Computed properties of TaNb2S6H3 (Cm)

TaNb2S6H3 was built from TaSe2H (R3m) by replacing 66.7% of the Ta by Nb in an ordered pattern, then replacing Se by S.

Our DFT code relaxed the cell in r2SCAN+D3(BJ), with our DFT code's soft PAW datasets, plane waves to 500 eV, Gaussian smearing of 0.02 eV. A copy was also relaxed with the hybrid HSE06+D3(BJ) (our DFT code) and rVV10 (our DFT code).

Computing times, on virtual CPUs of a shared AMD EPYC server
Method | k-points | One run
r2SCAN+D3(BJ) (our DFT code) | 5×5×4 | 61 s on 1 CPU
rVV10 (our DFT code) | 5×5×4 | 32 s on 1 CPU
SCAN+rVV10 (VASP) | 5×5×4 | not given
r2SCAN+D3(BJ)+SOC (our DFT code) | 5×5×4 | 1.8 min on 1 CPU
DSH (VASP) | 3×3×2 | not given
HSE06+D3(BJ) (our DFT code) | 3×3×3 | 62 s on 1 CPU
PBEsol+DMFT (w2dynamics) | 8×8×6 | not given
One run is the wall time to compute the 12-atom cell from scratch, at fixed geometry with those k-points, plus any analysis of its bands, orbitals and charges, which differs between methods. One run of DSH (VASP) leaves out the run for its permittivity. Semilocal runs correct the energies, forces and stresses of HSE06+D3(BJ) (our DFT code) for a coarse k-mesh, and a single run's time leaves them out. DMFT's k-points and times are for primitive cells, which can have fewer atoms, and one run covers its bands and all the iterations of its loop.

The formation energy's elemental references include the S8 molecule. HSE06+D3(BJ) (our DFT code): In tests on layered crystals, this functional made a layer's own lattice about 1% too small, and put the layers about 3% too close. The HSE06+D3(BJ) k-mesh is coarse, which can put its gap about 0.05 eV off.

Method | Band gap (eV) | Formation energy (eV/atom) | Volume per atom (Å³) | Bulk modulus (GPa)
r2SCAN+D3(BJ) | 1.97 | −1.062 | 14.99 | n/a
HSE06+D3(BJ) | 2.30 | −1.083 | 14.03 | 74
rVV10 | 1.66 | −0.943 | 15.48 | 59

In r2SCAN+D3(BJ) the gap is indirect; the valence edge is mainly S p; the conduction edge is mainly Nb d and S p. Dynamical mean-field theory (PBEsol+DMFT in w2dynamics; U = 3 eV and J = 0.48 eV on Nb d; a static U of 3 eV on S p) describes the paramagnet at 600 K. Such results depend on U and J, and a gap is typically 0.6 eV off. The paramagnet is an insulator, whose states are 10% Nb d just below the gap and 58% just above. It has a gap of about 1.7 eV and no large unscreened d moment.

At 0 K, r2SCAN+D3(BJ) finds no imaginary vibration at the zone centre, though the machine-learned potential SevenNet-0+D3(BJ) finds a vibration that is very soft or unstable.

The crystal is monoclinic (Cm). Its primitive cell in extended XYZ format, in Å:
12
Lattice="4.9847 -2.8779 -0.0001 4.9847 2.8779 0 -1.6616 0.9593 6.2675" pbc="T T T"
H 4.978 0.963 0.003
H 3.33 -1.915 0.003
H 1.662 0.952 0.003
S 3.316 1.923 1.629
S 6.646 1.91 1.629
S 4.992 -0.955 1.629
S 4.985 2.87 4.638
S 3.33 0.004 4.638
S 6.639 0.004 4.638
Nb 3.323 -1.919 6.266
Nb 1.662 0.959 6.266
Ta 4.985 0.959 6.266